Cubic Ti3Ni5 from first principles

This crystal was modelled from Fe (Im-3m) by replacing 37.5% of the Fe by Ti in an ordered pattern, then replacing Fe by Ni.

How was it computed?
The geometry is from PBEsol (VASP, 450 eV cutoff) under symmetry constraints. Values from the machine-learned potential SevenNet-l3i5 follow a separate relaxation.

Computing times, on virtual CPUs of a shared server
Method | k-points | One run
PBEsol (VASP) | 10×10×10 | 1.9 min on 1 CPU
r2SCAN (VASP) | 10×10×10 | 4.3 min on 2 CPUs
SevenNet-l3i5 | n/a | under 1 s on 1 CPU
One run is the wall time to compute the 8-atom cell from scratch, at fixed geometry with those k-points, plus any analysis of its bands, orbitals and charges, which differs between methods.

A machine-learned potential finds that this structure, once disturbed, distorts and gains at least 67 meV per atom. The density of states is a broadened average over interpolated bands, and can be 20% or more from the value at the Fermi level itself. The properties listed below are for a state with no moment on Ni.

Where are the atoms?
The crystal is cubic (Im-3m). Its primitive cell in JSON:
{"lattice_angstrom": [[2.9023, -2.9023, 2.9023], [-2.9023, 2.9023, 2.9023], [-2.9023, -2.9023, -2.9023]], "species": ["Ti", "Ti", "Ti", "Ni", "Ni", "Ni", "Ni", "Ni"], "fractional": [[0.0, 0.0, 0.0], [0.0, 0.5, 0.5], [0.5, 0.0, 0.5], [0.0, 0.0, 0.5], [0.0, 0.5, 0.0], [0.5, 0.0, 0.0], [0.5, 0.5, 0.0], [0.5, 0.5, 0.5]]}

What does the calculation predict?
Method | Formation energy (eV/atom) | Volume per atom (Å³) | Density of states at E_F (states/eV per atom)
PBEsol | −0.315 | 12.22 | 1.17
SevenNet-l3i5 | −0.346 | 12.47 | n/a

It has no band gap in PBEsol, and the states at the Fermi level are mainly Ni d and Ti d. The force field EAM disagrees on the volume per atom, giving 13.48 Å³.

What is known of its stability?
At 0 K, SevenNet-l3i5 finds it unstable, with imaginary vibration at the zone centre (down to 109i cm⁻¹).